Relaxed structures: In2GaN3

Films of In2GaN3 were cut with (10-10) or (11-20) faces. Each has the bulk's composition, and bare surfaces. Indices refer to the conventional cell of the ordered crystal (P-3m1). On the cubic axes of the simpler crystal in which Ga and In aren't told apart, (10-10) is of the type {211} and (11-20) is of the type {110}. The in-plane lattice was held at the bulk's, and all atoms relaxed.

The (10-10) surface of In2GaN3 (P-3m1), 11.1 Å film, relaxed in r2SCAN (VASP):
24
Lattice="3.1958 0 0 0 7.8562 0 0 0 23.13" pbc="T T F"
In 0 5.269 6.444
N 0 0.829 6.79
N 1.598 4.023 7.364
Ga 1.598 0.085 7.602
In 0 2.57 8.062
N 0 6.616 8.306
In 1.598 5.257 9.263
N 1.598 1.13 9.368
N 0 3.91 10.141
Ga 0 0.052 10.239
In 1.598 2.571 11.063
N 1.598 6.67 11.079
N 0 1.186 12.051
In 0 5.286 12.067
Ga 1.598 7.804 12.891
N 1.598 3.946 12.989
N 0 6.727 13.762
In 0 2.6 13.867
N 1.598 1.241 14.824
In 1.598 5.287 15.068
Ga 0 7.771 15.528
N 0 3.833 15.766
N 1.598 7.027 16.34
In 1.598 2.587 16.686

The (10-10) surface of In2GaN3 (P-3m1), 11.1 Å film, relaxed in PBEsol (VASP):
24
Lattice="3.1892 0 0 0 7.8423 0 0 0 23.13" pbc="T T F"
In 0 5.292 6.479
N 0 0.832 6.803
N 1.595 4.03 7.369
Ga 1.595 0.093 7.605
In 0 2.574 8.071
N 0 6.616 8.338
In 1.595 5.249 9.274
N 1.595 1.13 9.371
N 0 3.896 10.14
Ga 0 0.047 10.231
In 1.595 2.563 11.064
N 1.595 6.66 11.082
N 0 1.183 12.048
In 0 5.279 12.066
Ga 1.595 7.795 12.899
N 1.595 3.946 12.99
N 0 6.713 13.759
In 0 2.594 13.856
N 1.595 1.226 14.792
In 1.595 5.268 15.059
Ga 0 7.749 15.525
N 0 3.813 15.761
N 1.595 7.011 16.327
In 1.595 2.55 16.651

The (11-20) surface of In2GaN3 (P-3m1), 9.6 Å film, relaxed in r2SCAN (VASP):
36
Lattice="7.8562 0 0 0 5.5352 0 0 0 20.9753" pbc="T T F"
In 2.68 0.904 6.295
In 5.176 4.631 6.295
N 6.635 1.111 6.426
N 1.221 4.424 6.426
N 3.928 2.768 6.502
Ga 0 2.768 6.75
Ga 0 0 7.368
N 1.244 1.602 7.775
N 6.612 3.933 7.775
N 3.928 0 8.016
In 5.324 1.878 7.987
In 2.532 3.657 7.987
In 2.598 0.927 9.606
In 5.258 4.608 9.606
N 3.928 2.768 9.688
N 6.637 1.235 9.778
N 1.219 4.3 9.778
Ga 0 2.768 10.217
Ga 0 0 10.758
N 1.219 1.532 11.197
N 6.637 4.003 11.197
N 3.928 0 11.287
In 5.258 1.841 11.369
In 2.598 3.695 11.369
In 2.532 0.889 12.988
N 3.928 2.768 12.959
In 5.324 4.646 12.988
N 6.612 1.166 13.2
N 1.244 4.369 13.2
Ga 0 2.768 13.608
Ga 0 0 14.225
N 3.928 0 14.473
N 1.221 1.657 14.549
N 6.635 3.879 14.549
In 5.176 1.864 14.68
In 2.68 3.671 14.68

The (11-20) surface of In2GaN3 (P-3m1), 9.6 Å film, relaxed in PBEsol (VASP):
36
Lattice="7.8423 0 0 0 5.5239 0 0 0 20.9753" pbc="T T F"
In 2.677 0.898 6.306
In 5.165 4.626 6.306
N 6.628 1.109 6.436
N 1.215 4.415 6.436
N 3.921 2.762 6.517
Ga 0 2.762 6.754
Ga 0 0 7.391
N 1.242 1.594 7.785
N 6.6 3.93 7.785
N 3.921 0 8.027
In 5.315 1.871 7.993
In 2.527 3.653 7.993
In 2.594 0.933 9.609
In 5.248 4.591 9.609
N 3.921 2.762 9.695
N 6.63 1.24 9.774
N 1.212 4.283 9.774
Ga 0 2.762 10.213
Ga 0 0 10.762
N 1.212 1.521 11.201
N 6.63 4.002 11.201
N 3.921 0 11.28
In 5.248 1.829 11.366
In 2.594 3.695 11.366
N 3.921 2.762 12.948
In 2.527 0.891 12.982
In 5.315 4.633 12.982
N 6.6 1.168 13.19
N 1.242 4.356 13.19
Ga 0 2.762 13.584
Ga 0 0 14.222
N 3.921 0 14.458
N 1.215 1.653 14.54
N 6.628 3.871 14.54
In 5.165 1.864 14.669
In 2.677 3.66 14.669
